Crystal record: HfTi2Rh2NiAl3 (Amm2)

The starting structure is a calculated one from the Open Quantum Materials Database.

Method
r2SCAN: meta-GGA DFT (our DFT code), gave the structure
HSE06: hybrid DFT (our DFT code), relaxed for itself
PBEsol: plane-wave DFT (our DFT code), relaxed for itself
MACE-MPA-0: machine-learned potential, relaxed for itself

Computing times, on virtual CPUs of a shared AMD EPYC server
Method | k-points | One run
r2SCAN (our DFT code) | 10×5×5 | 78 s on 1 CPU
PBEsol (our DFT code) | 10×5×5 | 49 s on 1 CPU
r2SCAN+rVV10 (our DFT code) | 10×5×5 | 51 s on 1 CPU
r2SCAN-L (VASP) | 10×5×5 | not given
HSE06 (our DFT code) | 10×5×5 | 80 s on 6 CPUs
MACE-MPA-0 | n/a | under 1 s on 1 CPU
One run is the wall time to compute the 9-atom cell from scratch, at fixed geometry with those k-points, plus any analysis of its bands, orbitals and charges, which differs between methods.

The properties listed below are for a state with no moment on Ni. HSE06 tends to make a metal's bands too wide and its moments too large, so a GGA is often nearer to measurement. The density of states is a broadened average over interpolated bands, and can be 20% or more from the value at the Fermi level itself.

Structure
The crystal is orthorhombic (Amm2). Its primitive cell in extended XYZ format, in Å:
9
Lattice="3.1039 0 0 0 6.2144 3.5506 0 -6.2144 3.5506" pbc="T T T"
Al 1.552 0 4.591
Al 1.552 1.654 1.904
Al 1.552 -1.654 1.904
Ti 0 2.438 4.207
Ti 0 -2.438 4.207
Ni 0 0 2.772
Rh 1.552 -4.106 2.778
Rh 1.552 4.106 2.778
Hf 0 0 7.093

Properties
Property | Method and value
Formation energy (eV/atom) | r2SCAN gives −0.780, HSE06 gives −0.864, PBEsol gives −0.731, MACE-MPA-0 gives −0.750
Volume per atom (Å³) | r2SCAN gives 15.22, HSE06 gives 15.14, PBEsol gives 15.01, MACE-MPA-0 gives 15.38
Bulk modulus (GPa) | PBEsol gives 165, MACE-MPA-0 gives 153
Density of states at E_F (states/eV per atom) | r2SCAN gives 0.36, HSE06 gives 0.13, PBEsol gives 0.48
Shear modulus (GPa) | PBEsol gives 75, MACE-MPA-0 gives 60
Debye temperature from elasticity (K) | PBEsol gives 424, MACE-MPA-0 gives 382
Highest phonon at Γ (cm⁻¹) | PBEsol gives 346, MACE-MPA-0 gives 318

It has no band gap in r2SCAN. It has none in HSE06 either.

Stability
At 0 K, PBEsol finds an imaginary vibration in a supercell of 144 atoms, which may only come from too few k-points.